Mg4Nb2O9 (P321)

This crystal was built from Mg4Nb2O9 (P-3c1) by rearranging the Mg and Nb atoms into a pattern of space group P321.

Method
Structure relaxed by HSE06 in the program VASP. Relaxed separately: r2SCAN (VASP) and the machine-learned potential MACE-MPA-0.

Computing times, on virtual CPUs of a shared Intel Xeon server
Method | k-points | One run
HSE06 (VASP) | 3×3×1 | 29 min on 16 CPUs
r2SCAN (VASP) | 5×5×2 | 3.9 min on 4 CPUs
MACE-MPA-0 | n/a | 1 s on 1 CPU
One run is the wall time to compute the 30-atom cell from scratch, at fixed geometry with those k-points, plus any analysis of its bands, orbitals and charges, which differs between methods. Semilocal runs correct the energies, forces and stresses of HSE06 (VASP) for a coarse k-mesh, and a single run's time leaves them out.

The HSE06 k-mesh is coarse, which can put its gap about 0.1 eV off.

Properties
Property | HSE06 | r2SCAN | MACE-MPA-0
Band gap (eV) | 1.63 | 0.37 | n/a
Formation energy (eV/atom) | −2.750 | −2.915 | −2.712
Volume per atom (Å³) | 11.15 | 11.07 | 11.65
Harmonic-mean electron mass (m_e) | n/a | 2.836 | n/a
Harmonic-mean hole mass (m_e) | n/a | 1.62 | n/a

In HSE06 the gap is direct; the valence edge is mainly O p; the conduction edge is mainly Nb d.

Stability
At 0 K, MACE-MPA-0 finds no imaginary vibration at the zone centre. In HSE06 another ordering, of space group P-3c1, lies 150 meV/atom lower.

Structure
{"space_group": "P321 (No. 150)", "abc_angstrom": [5.218, 5.218, 14.185], "angles": [90, 90, 120], "sites": [["O", "6g", 0.0077, 0.3507, 0.18], ["O", "6g", 0.6614, 0.0423, 0.3422], ["O", "3e", 0, 0.6975, 0], ["O", "3f", 0, 0.3219, 0.5], ["Mg", "2d", 0.3333, 0.6667, 0.0377], ["Mg", "2c", 0, 0, 0.0887], ["Mg", "2c", 0, 0, 0.3915], ["Nb", "2d", 0.6667, 0.3333, 0.4288], ["Nb", "2d", 0.6667, 0.3333, 0.2193], ["Mg", "2d", 0.3333, 0.6667, 0.265]]}